Computed properties of PdRhCo4Pt2 (P2/m)

PdRhCo4Pt2 was modelled from IrCo2Pt (C2/m; itself made from IrCo by substitution) by making a 1 + 1 superlattice of Ir and Pd (010) planes ({11-20} on the underlying hexagonal axes), then replacing Ir by Rh.

VASP relaxed the cell in PBEsol, with PBE PAW potentials (Co, Rh_pv, Pd, Pt), a 500 eV cutoff, Gaussian smearing of 0.1 eV. That geometry also served for r2SCAN (VASP). A copy was also relaxed with the machine-learned potential MACE-MPA-0.

Computing times, on virtual CPUs of a shared server
Method | k-points | One run
PBEsol (VASP) | 13×8×4 | 2.4 min on 12 CPUs
r2SCAN (VASP) | 13×8×4 | 9.1 min on 16 CPUs
MACE-MPA-0 | n/a | under 1 s on 1 CPU
One run is the wall time to compute the 8-atom cell from scratch, at fixed geometry with those k-points, plus any analysis of its bands, orbitals and charges, which differs between methods.

The density of states is a broadened average over interpolated bands, and can be 20% or more from the value at the Fermi level itself. The spins were started parallel, and another order may lie lower.

The crystal is monoclinic (P2/m). Its primitive cell in JSON:
{"lattice_angstrom": [[0.0, 0.0, 2.643], [4.583, 0.0013, 0.0], [-1.5248, 8.4387, 0.0]], "species": ["Co", "Co", "Co", "Co", "Pd", "Rh", "Pt", "Pt"], "fractional": [[0.0, 0.2461, 0.2486], [0.5, 0.2462, 0.7516], [0.0, 0.7539, 0.7514], [0.5, 0.7538, 0.2484], [0.0, 0.0, 0.5], [0.5, 0.0, 0.0], [0.0, 0.5, 0.0], [0.5, 0.5, 0.5]]}

Property | PBEsol | MACE-MPA-0 | r2SCAN
Formation energy (eV/atom) | 0.031 | 0.017 | n/a
Spin moment per atom (μB) | 1.10 | n/a | 1.19
Volume per atom (Å³) | 12.78 | 13.46 | n/a
Bulk modulus (GPa) | n/a | 214 | n/a
Density of states at E_F (states/eV per atom) | 1.11 | n/a | 0.85

It has no band gap in PBEsol, and the states at the Fermi level are mainly Co d.

At 0 K, MACE-MPA-0 finds no imaginary vibration in a supercell of 64 atoms. In PBEsol it is unstable against its elements.